Relaxed structures: TaRuNiAl

Films of TaRuNiAl with (110) faces were cut to different thicknesses. Each has the bulk's composition, and bare surfaces. The in-plane lattice was held at the bulk's, and all atoms relaxed.

The (110) surface of TaRuNiAl (P4mm), 4.2 Å film, relaxed in PBEsol (VASP):
8
Lattice="6.1528 0 0 0 4.2302 0 0 0 15.1083" pbc="T T F"
Al 0.023 2.115 6.385
Ta 3.146 2.115 6.463
Ru 4.582 0 6.594
Ni 1.479 0 6.752
Ni 1.479 2.115 8.357
Ru 4.582 2.115 8.514
Ta 3.146 0 8.645
Al 0.023 0 8.724

The (110) surface of TaRuNiAl (P4mm), 6.3 Å film, relaxed in PBEsol (VASP):
12
Lattice="6.1528 0 0 0 4.2302 0 0 0 17.2166" pbc="T T F"
Al 0.062 2.115 6.433
Ta 3.158 2.115 6.403
Ru 4.616 0 6.585
Ni 1.472 0 6.675
Al 0.011 0 8.608
Ta 3.053 0 8.608
Ni 1.47 2.115 8.608
Ru 4.538 2.115 8.608
Ni 1.472 0 10.542
Ru 4.616 0 10.632
Al 0.062 2.115 10.784
Ta 3.158 2.115 10.814

The (110) surface of TaRuNiAl (P4mm), 8.4 Å film, relaxed in PBEsol (VASP):
16
Lattice="6.1528 0 0 0 4.2302 0 0 0 19.3249" pbc="T T F"
Al 0.031 2.115 6.332
Ta 3.187 2.115 6.359
Ru 4.635 0 6.6
Ni 1.405 0 6.664
Ni 1.498 2.115 8.349
Ta 3.049 0 8.55
Ru 4.582 2.115 8.607
Al 0.073 0 8.7
Al 0.073 2.115 10.625
Ru 4.582 0 10.718
Ta 3.049 2.115 10.775
Ni 1.498 0 10.976
Ni 1.405 2.115 12.661
Ru 4.635 2.115 12.725
Al 0.031 0 12.993
Ta 3.187 0 12.966
